Relaxed structures: GaAlN2

Biaxial strain was applied to GaAlN2 in the (0001) plane. Positive strain is tensile. The atoms and the rest of the lattice relaxed, so that the only stress is the imposed one.

GaAlN2 (P3m1), -1.5% biaxial strain in the (0001) plane, relaxed in PBE (Quantum ESPRESSO):
{"group": "P3m1", "cell": {"a": 3.125, "c": 5.183}, "sites": [["Al", "1a", 0, 0, 0.5016], ["Ga", "1b", "1/3", "2/3", 0.004], ["N", "1a", 0, 0, 0.8689], ["N", "1b", "1/3", "2/3", 0.3855]]}

GaAlN2 (P3m1), -0.75% biaxial strain in the (0001) plane, relaxed in PBE (Quantum ESPRESSO):
{"group": "P3m1", "cell": {"a": 3.149, "c": 5.165}, "sites": [["Al", "1a", 0, 0, 0.5007], ["Ga", "1b", "1/3", "2/3", 0.0029], ["N", "1a", 0, 0, 0.8699], ["N", "1b", "1/3", "2/3", 0.3864]]}

GaAlN2 (P3m1), +1.5% biaxial strain in the (0001) plane, other dimensions held, relaxed in PBE (Quantum ESPRESSO):
{"group": "P3m1", "cell": {"a": 3.22, "c": 5.147}, "sites": [["Al", "1a", 0, 0, 0.499], ["Ga", "1b", "1/3", "2/3", 0.0005], ["N", "1a", 0, 0, 0.8721], ["N", "1b", "1/3", "2/3", 0.3884]]}
